Relaxed structures: SnO2

Biaxial strain was applied to SnO2 in the (001) plane. Positive strain is tensile. The atoms and the rest of the lattice relaxed, so that the only stress is the imposed one.

SnO2 (C2), relaxed in PBEsol (VASP):
{"group": "C2", "cell": {"a": 8.695, "b": 14.132, "c": 5.746, "beta": 113.82}, "sites": [["O", "2a", 0, 0.2657, 0], ["O", "2b", 0, 0.3762, 0.5], ["O", "4c", 0.0995, 0.0209, 0.3141], ["O", "4c", 0.1749, 0.8731, 0.9589], ["O", "4c", 0.1863, 0.1805, 0.7083], ["Sn", "2a", 0, 0.9489, 0], ["Sn", "2b", 0, 0.0975, 0.5], ["Sn", "4c", 0.1303, 0.3041, 0.8106]]}

SnO2 (C2), -2% biaxial strain in the (001) plane, relaxed in PBEsol (VASP):
{"group": "C2", "cell": {"a": 8.523, "b": 13.847, "c": 5.83, "beta": 112.96}, "sites": [["O", "2a", 0, 0.6886, 0], ["O", "2b", 0, 0.573, 0.5], ["O", "4c", 0.1029, 0.3312, 0.8133], ["O", "4c", 0.18, 0.186, 0.4594], ["O", "4c", 0.189, 0.4909, 0.2034], ["Sn", "2a", 0, 0.4069, 0], ["Sn", "2b", 0, 0.262, 0.5], ["Sn", "4c", 0.1276, 0.6156, 0.3064]]}

SnO2 (C2), -1% biaxial strain in the (001) plane, relaxed in PBEsol (VASP):
{"group": "C2", "cell": {"a": 8.61, "b": 13.988, "c": 5.788, "beta": 113.37}, "sites": [["O", "2a", 0, 0.6879, 0], ["O", "2b", 0, 0.5749, 0.5], ["O", "4c", 0.1011, 0.3316, 0.8136], ["O", "4c", 0.1775, 0.185, 0.4592], ["O", "4c", 0.1876, 0.4912, 0.2056], ["Sn", "2a", 0, 0.4077, 0], ["Sn", "2b", 0, 0.2609, 0.5], ["Sn", "4c", 0.1289, 0.6154, 0.3084]]}

SnO2 (C2), +1% biaxial strain in the (001) plane, relaxed in PBEsol (VASP):
{"group": "C2", "cell": {"a": 8.784, "b": 14.271, "c": 5.705, "beta": 114.26}, "sites": [["O", "2a", 0, 0.6866, 0], ["O", "2b", 0, 0.5785, 0.5], ["O", "4c", 0.0978, 0.3322, 0.8146], ["O", "4c", 0.1727, 0.1833, 0.459], ["O", "4c", 0.1849, 0.4918, 0.211], ["Sn", "2a", 0, 0.4092, 0], ["Sn", "2b", 0, 0.259, 0.5], ["Sn", "4c", 0.1315, 0.6149, 0.3128]]}

SnO2 (C2), +2% biaxial strain in the (001) plane, relaxed in PBEsol (VASP):
{"group": "C2", "cell": {"a": 8.871, "b": 14.412, "c": 5.663, "beta": 114.76}, "sites": [["O", "2a", 0, 0.2692, 0], ["O", "2b", 0, 0.375, 0.5], ["O", "4c", 0.0963, 0.0215, 0.3153], ["O", "4c", 0.1703, 0.8715, 0.9589], ["O", "4c", 0.1837, 0.1811, 0.7141], ["Sn", "2a", 0, 0.9471, 0], ["Sn", "2b", 0, 0.0988, 0.5], ["Sn", "4c", 0.1327, 0.3037, 0.8152]]}

SnO2 (C2), +2% biaxial strain in the (001) plane, other dimensions held, relaxed in PBEsol (VASP):
{"group": "C2", "cell": {"a": 8.871, "b": 14.412, "c": 5.765, "beta": 114.25}, "sites": [["O", "2a", 0, 0.272, 0], ["O", "2b", 0, 0.3738, 0.5], ["O", "4c", 0.0917, 0.0209, 0.3109], ["O", "4c", 0.1736, 0.8715, 0.9697], ["O", "4c", 0.1809, 0.1808, 0.7121], ["Sn", "2a", 0, 0.9475, 0], ["Sn", "2b", 0, 0.0981, 0.5], ["Sn", "4c", 0.1302, 0.3038, 0.8111]]}
